Cd5MgSSe5 (R3)

This crystal was derived from Cd5HgSSe5 (R3; itself made from CdSe by substitution) by replacing Hg by Mg.

Structure relaxed by r2SCAN in our DFT code. Relaxed separately: the hybrid HSE06 (our DFT code) and PBEsol (our DFT code).

Computing times, on virtual CPUs of a shared AMD EPYC server
Method | k-points | One run
r2SCAN (our DFT code) | 5×5×5 | 3.1 min on 1 CPU
PBEsol (our DFT code) | 5×5×5 | 94 s on 1 CPU
TASK (VASP) | 5×5×5 | not given
r2SCAN+SOC (our DFT code) | 5×5×5 | 4.1 min on 4 CPUs
HSE06 (our DFT code) | 2×2×2 | 72 s on 1 CPU
r2SCAN0 (VASP) | 2×2×2 | not given
One run is the wall time to compute the 12-atom cell from scratch, at fixed geometry with those k-points, plus any analysis of its bands, orbitals and charges, which differs between methods. Semilocal runs correct the energies, forces and stresses of HSE06 (our DFT code) and r2SCAN0 (VASP) for a coarse k-mesh, and a single run's time leaves them out.

The formation energy's elemental references include the S8 molecule. The HSE06 k-mesh is coarse, which can put its gap about 0.05 eV off.

Trigonal, R3 (No. 146, hexagonal axes), with a = 7.428 Å, c = 20.951 Å
S 3a (0, 0, 0.6241)
Se 9b (0.6652, 0.0084, 0.1261), 3a (0, 0, 0.2922), 3a (0, 0, 0.9578)
Cd 3a (0, 0, 0.5017), 9b (0.0103, 0.6665, 0.3324), 3a (0, 0, 0.1654)
Mg 3a (0, 0, 0.8351)

Mg has 4 Se at 2.57 Å.

At 0 K, r2SCAN finds no imaginary vibration at the zone centre.

Band gap (eV): r2SCAN gives 1.52, HSE06 gives 1.97, PBEsol gives 0.94
Formation energy (eV/atom): r2SCAN gives −0.891, HSE06 gives −0.878, PBEsol gives −0.687
Volume per atom (Å³): r2SCAN gives 27.81, HSE06 gives 27.94, PBEsol gives 27.18
Bulk modulus (GPa): PBEsol gives 52
Harmonic-mean electron mass (m_e): r2SCAN gives 0.135, PBEsol gives 0.093
Harmonic-mean hole mass (m_e): r2SCAN gives 0.35, PBEsol gives 0.27

In r2SCAN the gap is direct; the valence edge is mainly Se p; the conduction edge is mainly Cd s and Se s. r2SCAN0 typically makes a semiconductor's gap 0.7 eV too wide. The hybrid r2SCAN0 in the program VASP disagrees on the band gap, giving 2.99 eV. TASK in the program VASP disagrees on the band gap, giving 2.55 eV.